Computed properties of Y2Pt5P2 (P4/mmm)

This crystal was built from Y2Rh5P2 (P4/mmm) by replacing Rh by Pt.

Method
Structure relaxed by r2SCAN in our DFT code. Relaxed separately: the hybrid HSE06 (our DFT code), PBEsol (our DFT code) and the machine-learned potential PET-OMat-S.

Computing times, on virtual CPUs of a shared AMD EPYC server
Method | k-points | One run
r2SCAN (our DFT code) | 7×7×4 | 40 s on 1 CPU
PBEsol (our DFT code) | 7×7×4 | 21 s on 1 CPU
TM (VASP) | 7×7×4 | not given
r2SCAN+rVV10 (our DFT code) | 7×7×4 | 24 s on 1 CPU
HSE06 (our DFT code) | 7×7×4 | 34 s on 6 CPUs
PET-OMat-S | n/a | under 1 s on 1 CPU
One run is the wall time to compute the 9-atom cell from scratch, at fixed geometry with those k-points, plus any analysis of its bands, orbitals and charges, which differs between methods.

The formation energy's elemental references include orthorhombic P. HSE06 tends to make a metal's bands too wide and its moments too large, so a GGA is often nearer to measurement. The density of states is a broadened average over interpolated bands, and can be 20% or more from the value at the Fermi level itself.

Structure
data_Y2Pt5P2
_symmetry_space_group_name_H-M 'P4/mmm'
_symmetry_Int_Tables_number 123
_cell_length_a 4.161
_cell_length_b 4.161
_cell_length_c 8.809
_cell_angle_alpha 90
_cell_angle_beta 90
_cell_angle_gamma 90
loop_
_atom_site_label
_atom_site_fract_x
_atom_site_fract_y
_atom_site_fract_z
P1 0.5 0.5 0.3725
Y1 0 0 0
Y2 0 0 0.5
Pt1 0.5 0.5 0
Pt2 0 0.5 0.2397

Properties
Property | r2SCAN | HSE06 | PBEsol | PET-OMat-S
Formation energy (eV/atom) | −1.084 | −1.180 | −1.036 | −1.036
Volume per atom (Å³) | 16.95 | 16.83 | 16.58 | 17.14
Bulk modulus (GPa) | n/a | n/a | 174 | 155
Density of states at E_F (states/eV per atom) | 0.29 | 0.20 | 0.34 | n/a
Shear modulus (GPa) | n/a | n/a | 45 | 39
Debye temperature from elasticity (K) | n/a | n/a | 241 | 225
Highest phonon at Γ (cm⁻¹) | n/a | n/a | 427 | 413

It has no band gap in r2SCAN, and the states at the Fermi level are mainly Pt d and Y d. It has none in HSE06 either.

Stability
At 0 K, PBEsol finds no imaginary vibration at the zone centre.